Relaxed structures: GaAl2Sb3

In GaAl2Sb3, one Al atom in 8 (site 1 of 2) was replaced by Cd, Sn or Hg. All runs used one cell of 24 atoms, in which the atoms and the lattice relaxed.

Cd substituting for Al (site 1 of 2) in GaAl2Sb3 (P3m1), 1 in 8, relaxed in r2SCAN (VASP):
{"group": "P3m1", "cell": {"a": 8.734, "c": 10.769}, "sites": [["Al", "1b", "1/3", "2/3", 0.6702], ["Al", "3d", 0.3367, 0.1683, 0.6642], ["Al", "3d", 0.5005, 0.0011, 0.0006], ["Cd", "1a", 0, 0, 0.0036], ["Ga", "1c", "2/3", "1/3", 0.3289], ["Ga", "3d", 0.1666, 0.3331, 0.3374], ["Sb", "1a", 0, 0, 0.2594], ["Sb", "1b", "1/3", "2/3", 0.9185], ["Sb", "1c", "2/3", "1/3", 0.5747], ["Sb", "3d", 0.0015, 0.5007, 0.2502], ["Sb", "3d", 0.1677, 0.3353, 0.5847], ["Sb", "3d", 0.3431, 0.1716, 0.9112]]}

Cd substituting for Al (site 1 of 2) in GaAl2Sb3 (P3m1), 1 in 8, relaxed in PBE (VASP):
{"group": "P3m1", "cell": {"a": 8.821, "c": 10.867}, "sites": [["Al", "1b", "1/3", "2/3", 0.6707], ["Al", "3d", 0.3369, 0.1685, 0.6645], ["Al", "3d", 0.5007, 0.0013, 0.0002], ["Cd", "1a", 0, 0, 0.0028], ["Ga", "1c", "2/3", "1/3", 0.3286], ["Ga", "3d", 0.1665, 0.333, 0.3375], ["Sb", "1a", 0, 0, 0.2586], ["Sb", "1b", "1/3", "2/3", 0.9188], ["Sb", "1c", "2/3", "1/3", 0.5751], ["Sb", "3d", 0.0016, 0.5008, 0.2494], ["Sb", "3d", 0.1677, 0.3353, 0.5855], ["Sb", "3d", 0.3431, 0.1716, 0.9113]]}

Sn substituting for Al (site 1 of 2) in GaAl2Sb3 (P3m1), 1 in 8, relaxed in r2SCAN (VASP):
{"group": "P3m1", "cell": {"a": 8.813, "c": 10.741}, "sites": [["Al", "1b", "1/3", "2/3", 0.6669], ["Al", "3d", 0.0034, 0.5017, 0.0037], ["Al", "3d", 0.3349, 0.1675, 0.6615], ["Ga", "1c", "2/3", "1/3", 0.3303], ["Ga", "3d", 0.1686, 0.3372, 0.3343], ["Sb", "1a", 0, 0, 0.2645], ["Sb", "1b", "1/3", "2/3", 0.9171], ["Sb", "1c", "2/3", "1/3", 0.5785], ["Sb", "3d", 0.1672, 0.3343, 0.5843], ["Sb", "3d", 0.3528, 0.1764, 0.9116], ["Sb", "3d", 0.5003, 0.0007, 0.2524], ["Sn", "1a", 0, 0, 0.9994]]}

Sn substituting for Al (site 1 of 2) in GaAl2Sb3 (P3m1), 1 in 8, relaxed in PBE (VASP):
{"group": "P3m1", "cell": {"a": 8.899, "c": 10.855}, "sites": [["Al", "1b", "1/3", "2/3", 0.6673], ["Al", "3d", 0.0036, 0.5018, 0.0033], ["Al", "3d", 0.3347, 0.1673, 0.6618], ["Ga", "1c", "2/3", "1/3", 0.3308], ["Ga", "3d", 0.1689, 0.3377, 0.3344], ["Sb", "1a", 0, 0, 0.2648], ["Sb", "1b", "1/3", "2/3", 0.9168], ["Sb", "1c", "2/3", "1/3", 0.5795], ["Sb", "3d", 0.1673, 0.3345, 0.5847], ["Sb", "3d", 0.3526, 0.1763, 0.9114], ["Sb", "3d", 0.5004, 0.0009, 0.2515], ["Sn", "1a", 0, 0, 0.9998]]}

Hg substituting for Al (site 1 of 2) in GaAl2Sb3 (P3m1), 1 in 8, relaxed in r2SCAN (VASP):
{"group": "P3m1", "cell": {"a": 8.733, "c": 10.767}, "sites": [["Al", "1b", "1/3", "2/3", 0.6698], ["Al", "3d", 0.3363, 0.1682, 0.6639], ["Al", "3d", 0.5002, 0.0005, 0.0008], ["Ga", "1c", "2/3", "1/3", 0.3292], ["Ga", "3d", 0.1669, 0.3337, 0.3371], ["Hg", "1a", 0, 0, 0.0051], ["Sb", "1a", 0, 0, 0.2599], ["Sb", "1b", "1/3", "2/3", 0.9182], ["Sb", "1c", "2/3", "1/3", 0.5751], ["Sb", "3d", 0.0012, 0.5006, 0.2501], ["Sb", "3d", 0.1676, 0.3353, 0.5845], ["Sb", "3d", 0.343, 0.1715, 0.9112]]}

Hg substituting for Al (site 1 of 2) in GaAl2Sb3 (P3m1), 1 in 8, relaxed in PBE (VASP):
{"group": "P3m1", "cell": {"a": 8.821, "c": 10.869}, "sites": [["Al", "1b", "1/3", "2/3", 0.6704], ["Al", "3d", 0.3366, 0.1683, 0.6641], ["Al", "3d", 0.5003, 0.0006, 0.0004], ["Ga", "1c", "2/3", "1/3", 0.3288], ["Ga", "3d", 0.1669, 0.3338, 0.3372], ["Hg", "1a", 0, 0, 0.0044], ["Sb", "1a", 0, 0, 0.2594], ["Sb", "1b", "1/3", "2/3", 0.9184], ["Sb", "1c", "2/3", "1/3", 0.5754], ["Sb", "3d", 0.0013, 0.5007, 0.2494], ["Sb", "3d", 0.1677, 0.3353, 0.5854], ["Sb", "3d", 0.3433, 0.1716, 0.9112]]}
